Relaxed structures: Ti3C2Si

In Ti3C2Si, every C atom was replaced by B or Ge. Each began in the structure of Ti3C2Si, and the atoms and the lattice relaxed within its symmetry.

Ti3B2Si (P63/mmc), held on the lattice of Ti3C2Si, relaxed in PBE (VASP):
{"group": "P6_3/mmc", "cell": {"a": 3.073, "c": 17.728}, "sites": [["B", "4f", "1/3", "2/3", 0.0738], ["Si", "2b", 0, 0, 0.25], ["Ti", "2a", 0, 0, 0], ["Ti", "4f", "1/3", "2/3", 0.6431]]}
